Relaxed structures: NaLuS2

A uniaxial stress strained NaLuS2 along [1-100]. Positive strain is tensile. The atoms and the rest of the lattice relaxed, so that the only stress is the imposed one.

NaLuS2 (R-3m), relaxed in r2SCAN (VASP):
{"group": "R-3m", "cell": {"a": 3.888, "c": 19.783}, "sites": [["Lu", "3b", 0, 0, 0.5], ["Na", "3a", 0, 0, 0], ["S", "6c", 0, 0, 0.2418]]}

NaLuS2 (R-3m), relaxed in PBE (CP2K):
{"group": "R-3m", "cell": {"a": 3.897, "c": 20.112}, "sites": [["Lu", "3b", 0, 0, 0.5], ["Na", "3a", 0, 0, 0], ["S", "6c", 0, 0, 0.2405]]}

NaLuS2 (R-3m), +1.5% uniaxial strain along [1-100], relaxed in r2SCAN (VASP):
{"group": "C2/m", "cell": {"a": 6.835, "b": 3.879, "c": 6.945, "beta": 109.01}, "sites": [["Lu", "2d", 0, 0.5, 0.5], ["Na", "2a", 0, 0, 0], ["S", "4i", 0.2421, 0, 0.725]]}

NaLuS2 (R-3m), +1.5% uniaxial strain along [1-100], relaxed in PBEsol (VASP):
{"group": "C2/m", "cell": {"a": 6.772, "b": 3.841, "c": 6.929, "beta": 108.8}, "sites": [["Lu", "2d", 0, 0.5, 0.5], ["Na", "2a", 0, 0, 0], ["S", "4i", 0.2416, 0, 0.7238]]}

NaLuS2 (R-3m), +1.5% uniaxial strain along [1-100], relaxed in PBE (CP2K):
{"group": "C2/m", "cell": {"a": 6.852, "b": 3.886, "c": 7.052, "beta": 108.74}, "sites": [["Lu", "2d", 0, 0.5, 0.5], ["Na", "2a", 0, 0, 0], ["S", "4i", 0.2407, 0, 0.7209]]}

NaLuS2 (R-3m), +3% uniaxial strain along [1-100], relaxed in r2SCAN (VASP):
{"group": "C2/m", "cell": {"a": 6.936, "b": 3.87, "c": 6.929, "beta": 109.25}, "sites": [["Lu", "2d", 0, 0.5, 0.5], ["Na", "2a", 0, 0, 0], ["S", "4i", 0.2423, 0, 0.7245]]}

NaLuS2 (R-3m), +3% uniaxial strain along [1-100], relaxed in PBEsol (VASP):
{"group": "C2/m", "cell": {"a": 6.872, "b": 3.832, "c": 6.91, "beta": 109.01}, "sites": [["Lu", "2d", 0, 0.5, 0.5], ["Na", "2a", 0, 0, 0], ["S", "4i", 0.2418, 0, 0.7232]]}

NaLuS2 (R-3m), +3% uniaxial strain along [1-100], relaxed in PBE (CP2K):
{"group": "C2/m", "cell": {"a": 6.954, "b": 3.877, "c": 7.037, "beta": 109.0}, "sites": [["Lu", "2d", 0, 0.5, 0.5], ["Na", "2a", 0, 0, 0], ["S", "4i", 0.241, 0, 0.7204]]}

NaLuS2 (R-3m), +4.5% uniaxial strain along [1-100], relaxed in r2SCAN (VASP):
{"group": "C2/m", "cell": {"a": 7.037, "b": 3.862, "c": 6.919, "beta": 109.59}, "sites": [["Lu", "2d", 0, 0.5, 0.5], ["Na", "2a", 0, 0, 0], ["S", "4i", 0.2427, 0, 0.7239]]}

NaLuS2 (R-3m), +4.5% uniaxial strain along [1-100], relaxed in PBEsol (VASP):
{"group": "C2/m", "cell": {"a": 6.972, "b": 3.823, "c": 6.895, "beta": 109.29}, "sites": [["Lu", "2d", 0, 0.5, 0.5], ["Na", "2a", 0, 0, 0], ["S", "4i", 0.2421, 0, 0.7227]]}

NaLuS2 (R-3m), +4.5% uniaxial strain along [1-100], relaxed in PBE (CP2K):
{"group": "C2/m", "cell": {"a": 7.055, "b": 3.868, "c": 7.024, "beta": 109.33}, "sites": [["Lu", "2d", 0, 0.5, 0.5], ["Na", "2a", 0, 0, 0], ["S", "4i", 0.2413, 0, 0.7199]]}

NaLuS2 (R-3m), +4.5% uniaxial strain along [1-100], other dimensions held, relaxed in r2SCAN (VASP):
{"group": "C2/m", "cell": {"a": 7.037, "b": 3.888, "c": 6.999, "beta": 109.58}, "sites": [["Lu", "2d", 0, 0.5, 0.5], ["Na", "2a", 0, 0, 0], ["S", "4i", 0.2423, 0, 0.7218]]}

NaLuS2 (R-3m), +4.5% uniaxial strain along [1-100], other dimensions held, relaxed in PBEsol (VASP):
{"group": "C2/m", "cell": {"a": 6.972, "b": 3.852, "c": 6.985, "beta": 109.44}, "sites": [["Lu", "2d", 0, 0.5, 0.5], ["Na", "2a", 0, 0, 0], ["S", "4i", 0.2421, 0, 0.7204]]}

NaLuS2 (R-3m), +4.5% uniaxial strain along [1-100], other dimensions held, relaxed in PBE (CP2K):
{"group": "C2/m", "cell": {"a": 7.055, "b": 3.898, "c": 7.104, "beta": 109.33}, "sites": [["Lu", "2d", 0, 0.5, 0.5], ["Na", "2a", 0, 0, 0], ["S", "4i", 0.2409, 0, 0.7178]]}
